Relaxed structures: HfTiO4

In HfTiO4, every Ti atom was replaced by V, Sn or W. Each began in the structure of HfTiO4, and the atoms and the lattice relaxed within its symmetry.

HfVO4 (P-4m2), spin-polarized, unstable to distortion according to a learned potential, relaxed in PBEsol (VASP):
{"group": "P-4m2", "cell": {"a": 3.442, "c": 5.037}, "sites": [["Hf", "1c", 0.5, 0.5, 0.5], ["O", "2g", 0, 0.5, 0.18], ["O", "2g", 0, 0.5, 0.7046], ["V", "1a", 0, 0, 0]]}

HfWO4 (P4/mmm), relaxed in PBEsol (VASP):
{"group": "P4/mmm", "cell": {"a": 3.538, "c": 4.864}, "sites": [["Hf", "1d", 0.5, 0.5, 0.5], ["O", "4i", 0, 0.5, 0.2409], ["W", "1a", 0, 0, 0]]}

HfSnO4 (P-4m2), held on the lattice of HfTiO4, relaxed in PBEsol (VASP):
{"group": "P-4m2", "cell": {"a": 3.467, "c": 5.112}, "sites": [["Hf", "1c", 0.5, 0.5, 0.5], ["O", "2g", 0, 0.5, 0.2013], ["O", "2g", 0, 0.5, 0.6975], ["Sn", "1a", 0, 0, 0]]}
